Relaxed structures: WCr2

Superlattices of WCr2 and MoCr2 were built with (001) interfaces. Each has n planes of W and then n of Mo, and n was varied. Each stands free: its atoms and lattice relaxed, so the two kinds of layer share one in-plane lattice. The two pure crystals are given unstrained, in the same structure.

WCr2 (Fd-3m), relaxed in r2SCAN (VASP):
{"group": "Fd-3m", "origin": 2, "cell": {"a": 6.754}, "sites": [["Cr", "16d", 0, 0, 0.5], ["W", "8a", 0.125, 0.125, 0.125]]}

WCr2 (Fd-3m), relaxed in optPBE-vdW (VASP):
{"group": "Fd-3m", "origin": 2, "cell": {"a": 6.81}, "sites": [["Cr", "16d", 0, 0, 0.5], ["W", "8a", 0.125, 0.125, 0.125]]}

MoWCr4 (F-43m), 1 + 1 superlattice, relaxed in r2SCAN (VASP):
{"group": "F-43m", "cell": {"a": 6.756}, "sites": [["Cr", "16e", 0.1251, 0.1251, 0.1251], ["Mo", "4d", 0.25, 0.25, 0.75], ["W", "4b", 0, 0, 0.5]]}

MoWCr4 (F-43m), 1 + 1 superlattice, relaxed in PBEsol (VASP):
{"group": "F-43m", "cell": {"a": 6.73}, "sites": [["Cr", "16e", 0.1251, 0.1251, 0.1251], ["Mo", "4d", 0.25, 0.25, 0.75], ["W", "4b", 0, 0, 0.5]]}

MoWCr4 (F-43m), 1 + 1 superlattice, relaxed in optPBE-vdW (VASP):
{"group": "F-43m", "cell": {"a": 6.811}, "sites": [["Cr", "16e", 0.1251, 0.1251, 0.8749], ["Mo", "4c", 0.25, 0.25, 0.25], ["W", "4b", 0, 0, 0.5]]}

MoWCr4 (Pmma), 2 + 2 superlattice, relaxed in r2SCAN (VASP):
{"group": "Pmma", "cell": {"a": 4.776, "b": 4.776, "c": 6.756}, "sites": [["Cr", "2a", 0, 0, 0], ["Cr", "2d", 0, 0.5, 0.5], ["Cr", "4k", 0.25, 0.2506, 0.2505], ["Mo", "2e", 0.25, 0, 0.6252], ["W", "2f", 0.25, 0.5, 0.8753]]}

MoWCr4 (Pmma), 2 + 2 superlattice, relaxed in PBEsol (VASP):
{"group": "Pmma", "cell": {"a": 4.757, "b": 4.757, "c": 6.735}, "sites": [["Cr", "2a", 0, 0, 0], ["Cr", "2d", 0, 0.5, 0.5], ["Cr", "4k", 0.25, 0.2504, 0.2507], ["Mo", "2e", 0.25, 0, 0.6254], ["W", "2f", 0.25, 0.5, 0.8754]]}

MoWCr4 (Pmma), 2 + 2 superlattice, relaxed in optPBE-vdW (VASP):
{"group": "Pmma", "cell": {"a": 4.814, "b": 4.814, "c": 6.815}, "sites": [["Cr", "2a", 0, 0, 0], ["Cr", "2d", 0, 0.5, 0.5], ["Cr", "4k", 0.25, 0.2504, 0.2507], ["Mo", "2e", 0.25, 0, 0.6254], ["W", "2f", 0.25, 0.5, 0.8754]]}

MoCr2 (Fd-3m), relaxed in r2SCAN (VASP):
{"group": "Fd-3m", "origin": 2, "cell": {"a": 6.757}, "sites": [["Cr", "16d", 0, 0, 0.5], ["Mo", "8a", 0.125, 0.125, 0.125]]}

MoCr2 (Fd-3m), relaxed in PBEsol (VASP):
{"group": "Fd-3m", "origin": 2, "cell": {"a": 6.729}, "sites": [["Cr", "16d", 0, 0, 0.5], ["Mo", "8a", 0.125, 0.125, 0.125]]}

MoCr2 (Fd-3m), relaxed in optPBE-vdW (VASP):
{"group": "Fd-3m", "origin": 2, "cell": {"a": 6.812}, "sites": [["Cr", "16d", 0, 0, 0.5], ["Mo", "8a", 0.125, 0.125, 0.125]]}
